Relaxed structures: In5GaAs6

Films of In5GaAs6 with (010) faces were cut to different thicknesses. Each has the bulk's composition, and bare surfaces. Indices refer to the conventional cell of the ordered crystal (Cm). On the cubic axes of the simpler crystal in which Ga and In aren't told apart, (010) is of the type {110}. The in-plane lattice was held at the bulk's, and all atoms relaxed.

The (010) surface of In5GaAs6 (Cm), 19.5 Å film, relaxed in PBE:
36
Lattice="7.4875 0.0001 0 -2.4921 7.058 0 0 0 30.3279" pbc="T T F"
As -2.396 6.98 6.18
As 2.655 3.42 6.446
In 0.271 2.413 7.014
In 2.805 5.998 7.052
In -1.31 6.224 8.528
Ga 3.657 2.706 8.621
As 3.672 0.174 8.741
As 6.048 3.541 8.681
As 2.506 3.521 10.727
As 7.469 0.018 10.792
In -0.042 2.681 10.819
In 2.452 6.209 10.903
In 3.694 2.687 12.991
As 6.206 3.563 12.995
In -1.302 6.216 13.015
As 3.731 0.004 13.136
In -0.032 2.677 15.164
As 2.456 3.684 15.164
Ga 2.447 6.208 15.164
As 4.821 7.057 15.164
As 3.731 0.004 17.192
In 3.694 2.687 17.337
As 6.206 3.563 17.333
In -1.302 6.216 17.313
In 2.452 6.209 19.425
As 7.469 0.018 19.536
In -0.042 2.681 19.509
As 2.506 3.521 19.601
As 3.672 0.174 21.587
As 6.048 3.541 21.647
Ga 3.657 2.706 21.707
In -1.31 6.224 21.8
In 0.271 2.413 23.314
In 2.805 5.998 23.275
As 2.655 3.42 23.882
As -2.396 6.98 24.148
